HfAlSi (P3212)

HfAlSi was derived from TaAlSi (P3212) by replacing Ta by Hf.

We optimised the atoms and lattice with plane-wave r2SCAN in our DFT code, keeping the symmetry. We then ran the hybrid HSE06 (our DFT code) on the result. For comparison we relaxed it with PBEsol (our DFT code) and the machine-learned potential PET-OMat-S.

Computing times, on virtual CPUs of a shared AMD EPYC server
Method | k-points | One run
r2SCAN (our DFT code) | 8×8×5 | 47 s on 1 CPU
PBEsol (our DFT code) | 8×8×5 | 30 s on 1 CPU
rSCAN (VASP) | 8×8×5 | not given
HSE06 (our DFT code) | 8×8×5 | 1.7 min on 8 CPUs
HISS (our DFT code) | 8×8×5 | 88 s on 8 CPUs
PET-OMat-S | n/a | under 1 s on 1 CPU
One run is the wall time to compute the 9-atom cell from scratch, at fixed geometry with those k-points, plus any analysis of its bands, orbitals and charges, which differs between methods.

HSE06 tends to make a metal's bands too wide and its moments too large, so a GGA is often nearer to measurement. The density of states is a broadened average over interpolated bands, and can be 20% or more from the value at the Fermi level itself.

data_HfAlSi
_symmetry_space_group_name_H-M 'P3212'
_symmetry_Int_Tables_number 153
_cell_length_a 5.095
_cell_length_b 5.095
_cell_length_c 6.901
_cell_angle_alpha 90
_cell_angle_beta 90
_cell_angle_gamma 120
loop_
_atom_site_label
_atom_site_fract_x
_atom_site_fract_y
_atom_site_fract_z
Al1 0.9621 0.481 0
Si1 0.3072 0.1536 0
Hf1 0.6583 0.8292 0

Method | Formation energy (eV/atom) | Volume per atom (Å³) | Density of states at E_F (states/eV per atom) | Highest phonon at Γ (cm⁻¹)
r2SCAN | −0.277 | 17.24 | 0.68 | n/a
HSE06 | n/a | n/a | 0.54 | n/a
PBEsol | −0.337 | 17.00 | 0.78 | 323
PET-OMat-S | −0.299 | 17.47 | n/a | 318

It has no band gap in r2SCAN. It has none in HSE06 or HISS either.

At 0 K, PBEsol finds it unstable against strain, though N12 in the program VASP finds no imaginary vibration at the zone centre.